Relaxed structures: Cu6Zn5Al

Films of Cu6Zn5Al with (010) faces were cut to different thicknesses. Each has the bulk's composition, and bare surfaces. Indices refer to the conventional cell of the ordered crystal (Cmmm). On the cubic axes of the simpler crystal in which Al and Zn aren't told apart, (010) is of the type {110}. The in-plane lattice was held at the bulk's, and all atoms relaxed.

Cu6Zn5Al (Cmmm), relaxed in PBEsol:
{"group": "Cmmm", "cell": {"a": 4.091, "b": 12.279, "c": 5.916}, "sites": [["Al", "2c", 0, 0.5, 0.5], ["Cu", "4k", 0, 0, 0.2493], ["Cu", "8n", 0, 0.3332, 0.2497], ["Zn", "2b", 0, 0.5, 0], ["Zn", "4i", 0, 0.1667, 0], ["Zn", "4j", 0, 0.1669, 0.5]]}

Cu6Zn5Al (Cmmm), relaxed in r2SCAN+rVV10:
{"group": "Cmmm", "cell": {"a": 4.086, "b": 12.266, "c": 5.914}, "sites": [["Al", "2c", 0, 0.5, 0.5], ["Cu", "4k", 0, 0, 0.2491], ["Cu", "8n", 0, 0.3331, 0.2499], ["Zn", "2b", 0, 0.5, 0], ["Zn", "4i", 0, 0.1668, 0], ["Zn", "4j", 0, 0.1666, 0.5]]}

The (010) surface of Cu6Zn5Al (Cmmm), 6.3 Å film, relaxed in r2SCAN:
12
Lattice="5.9264 0 0 0 4.1056 0 0 0 17.2026" pbc="T T F"
Zn 0 2.053 6.459
Zn 2.963 2.053 6.481
Cu 1.471 0 6.606
Cu 4.456 0 6.606
Zn 0 0 8.601
Al 2.963 0 8.601
Cu 1.475 2.053 8.601
Cu 4.451 2.053 8.601
Cu 1.471 0 10.596
Cu 4.456 0 10.596
Zn 0 2.053 10.744
Zn 2.963 2.053 10.721

The (010) surface of Cu6Zn5Al (Cmmm), 6.3 Å film, relaxed in PBEsol:
12
Lattice="5.9138 0 0 0 4.091 0 0 0 17.2026" pbc="T T F"
Zn 0 2.045 6.463
Zn 2.957 2.045 6.472
Cu 1.47 0 6.61
Cu 4.443 0 6.61
Zn 0 0 8.601
Al 2.957 0 8.601
Cu 1.47 2.045 8.601
Cu 4.443 2.045 8.601
Cu 1.47 0 10.592
Cu 4.443 0 10.592
Zn 0 2.045 10.74
Zn 2.957 2.045 10.731

The (010) surface of Cu6Zn5Al (Cmmm), 6.3 Å film, relaxed in r2SCAN+rVV10:
12
Lattice="5.9135 0 0 0 4.0859 0 0 0 17.2026" pbc="T T F"
Zn 0 2.043 6.465
Zn 2.957 2.043 6.489
Cu 1.466 0 6.613
Cu 4.447 0 6.613
Zn 0 0 8.601
Al 2.957 0 8.601
Cu 1.47 2.043 8.601
Cu 4.444 2.043 8.601
Cu 1.466 0 10.589
Cu 4.447 0 10.589
Zn 0 2.043 10.737
Zn 2.957 2.043 10.714

The (010) surface of Cu6Zn5Al (Cmmm), 12.6 Å film, relaxed in r2SCAN:
24
Lattice="5.9264 0 0 0 4.1056 0 0 0 23.4929" pbc="T T F"
Zn 0 2.053 6.508
Zn 2.963 2.053 6.545
Cu 1.46 0 6.68
Cu 4.466 0 6.68
Zn 0 0 8.705
Al 2.963 0 8.651
Cu 1.467 2.053 8.654
Cu 4.459 2.053 8.654
Cu 1.498 0 10.739
Cu 4.428 0 10.739
Zn 0 2.053 10.722
Zn 2.963 2.053 10.696
Zn 0 0 12.771
Zn 2.963 0 12.797
Cu 1.498 2.053 12.754
Cu 4.428 2.053 12.754
Cu 1.467 0 14.839
Cu 4.459 0 14.839
Zn 0 2.053 14.788
Al 2.963 2.053 14.841
Cu 1.46 2.053 16.813
Cu 4.466 2.053 16.813
Zn 2.963 0 16.947
Zn 0 0 16.985

The (010) surface of Cu6Zn5Al (Cmmm), 12.6 Å film, relaxed in PBEsol:
24
Lattice="5.9138 0 0 0 4.091 0 0 0 23.4929" pbc="T T F"
Zn 0 2.045 6.498
Zn 2.957 2.045 6.539
Cu 1.449 0 6.708
Cu 4.465 0 6.708
Cu 1.459 2.045 8.637
Cu 4.455 2.045 8.637
Zn 0 0 8.738
Al 2.957 0 8.671
Zn 0 2.045 10.706
Zn 2.957 2.045 10.675
Cu 1.499 0 10.766
Cu 4.415 0 10.766
Cu 1.499 2.045 12.727
Cu 4.415 2.045 12.727
Zn 0 0 12.787
Zn 2.957 0 12.818
Zn 0 2.045 14.755
Al 2.957 2.045 14.822
Cu 1.459 0 14.856
Cu 4.455 0 14.856
Cu 1.449 2.045 16.785
Cu 4.465 2.045 16.785
Zn 0 0 16.995
Zn 2.957 0 16.954

The (010) surface of Cu6Zn5Al (Cmmm), 12.6 Å film, relaxed in r2SCAN+rVV10:
24
Lattice="5.9135 0 0 0 4.0859 0 0 0 23.4929" pbc="T T F"
Zn 0 2.043 6.531
Zn 2.957 2.043 6.565
Cu 1.456 0 6.7
Cu 4.457 0 6.7
Zn 0 0 8.718
Al 2.957 0 8.666
Cu 1.464 2.043 8.67
Cu 4.45 2.043 8.67
Cu 1.493 0 10.742
Cu 4.421 0 10.742
Zn 0 2.043 10.727
Zn 2.957 2.043 10.705
Zn 0 0 12.766
Zn 2.957 0 12.788
Cu 1.493 2.043 12.751
Cu 4.421 2.043 12.751
Cu 1.464 0 14.823
Cu 4.45 0 14.823
Zn 0 2.043 14.775
Al 2.957 2.043 14.827
Cu 1.456 2.043 16.793
Cu 4.457 2.043 16.793
Zn 2.957 0 16.928
Zn 0 0 16.962

The (010) surface of Cu6Zn5Al (Cmmm), 18.9 Å film, relaxed in r2SCAN:
36
Lattice="5.9264 0 0 0 4.1056 0 0 0 29.7832" pbc="T T F"
Zn 0 2.053 6.562
Zn 2.963 2.053 6.6
Cu 1.456 0 6.74
Cu 4.471 0 6.74
Al 2.963 0 8.71
Cu 1.47 2.053 8.718
Cu 4.456 2.053 8.718
Zn 0 0 8.765
Cu 1.497 0 10.795
Cu 4.429 0 10.795
Zn 0 2.053 10.782
Zn 2.963 2.053 10.764
Zn 0 0 12.831
Cu 1.487 2.053 12.829
Cu 4.44 2.053 12.829
Zn 2.963 0 12.855
Cu 1.468 0 14.892
Cu 4.459 0 14.892
Zn 0 2.053 14.892
Al 2.963 2.053 14.892
Zn 2.963 0 16.928
Zn 0 0 16.952
Cu 1.487 2.053 16.955
Cu 4.44 2.053 16.955
Cu 1.497 0 18.988
Cu 4.429 0 18.988
Zn 0 2.053 19.001
Zn 2.963 2.053 19.019
Zn 0 0 21.019
Al 2.963 0 21.073
Cu 1.47 2.053 21.065
Cu 4.456 2.053 21.065
Cu 1.456 0 23.043
Cu 4.471 0 23.043
Zn 0 2.053 23.222
Zn 2.963 2.053 23.183

The (010) surface of Cu6Zn5Al (Cmmm), 18.9 Å film, relaxed in PBEsol:
36
Lattice="5.9138 0 0 0 4.091 0 0 0 29.7832" pbc="T T F"
Zn 0 2.045 6.582
Zn 2.957 2.045 6.611
Cu 1.454 0 6.774
Cu 4.46 0 6.774
Al 2.957 0 8.741
Cu 1.466 2.045 8.727
Cu 4.448 2.045 8.727
Zn 0 0 8.794
Cu 1.492 0 10.82
Cu 4.422 0 10.82
Zn 0 2.045 10.787
Zn 2.957 2.045 10.774
Zn 0 0 12.844
Cu 1.481 2.045 12.831
Cu 4.433 2.045 12.831
Zn 2.957 0 12.864
Cu 1.465 0 14.892
Cu 4.449 0 14.892
Zn 0 2.045 14.892
Al 2.957 2.045 14.892
Zn 0 0 16.939
Zn 2.957 0 16.92
Cu 1.481 2.045 16.952
Cu 4.433 2.045 16.952
Cu 1.492 0 18.964
Cu 4.422 0 18.964
Zn 0 2.045 18.996
Zn 2.957 2.045 19.01
Zn 0 0 20.989
Al 2.957 0 21.043
Cu 1.466 2.045 21.056
Cu 4.448 2.045 21.056
Cu 1.454 0 23.009
Cu 4.46 0 23.009
Zn 0 2.045 23.201
Zn 2.957 2.045 23.172

The (010) surface of Cu6Zn5Al (Cmmm), 18.9 Å film, relaxed in r2SCAN+rVV10:
36
Lattice="5.9135 0 0 0 4.0859 0 0 0 29.7832" pbc="T T F"
Zn 0 2.043 6.594
Zn 2.957 2.043 6.632
Cu 1.451 0 6.775
Cu 4.462 0 6.775
Al 2.957 0 8.738
Cu 1.465 2.043 8.745
Cu 4.449 2.043 8.745
Zn 0 0 8.794
Cu 1.494 0 10.815
Cu 4.42 0 10.815
Zn 0 2.043 10.801
Zn 2.957 2.043 10.783
Zn 0 0 12.841
Cu 1.483 2.043 12.837
Cu 4.431 2.043 12.837
Zn 2.957 0 12.864
Cu 1.463 0 14.892
Cu 4.45 0 14.892
Zn 0 2.043 14.892
Al 2.957 2.043 14.892
Zn 0 0 16.942
Zn 2.957 0 16.92
Cu 1.483 2.043 16.946
Cu 4.431 2.043 16.946
Cu 1.494 0 18.968
Cu 4.42 0 18.968
Zn 0 2.043 18.983
Zn 2.957 2.043 19
Zn 0 0 20.99
Al 2.957 0 21.045
Cu 1.465 2.043 21.038
Cu 4.449 2.043 21.038
Cu 1.451 0 23.008
Cu 4.462 0 23.008
Zn 0 2.043 23.189
Zn 2.957 2.043 23.151
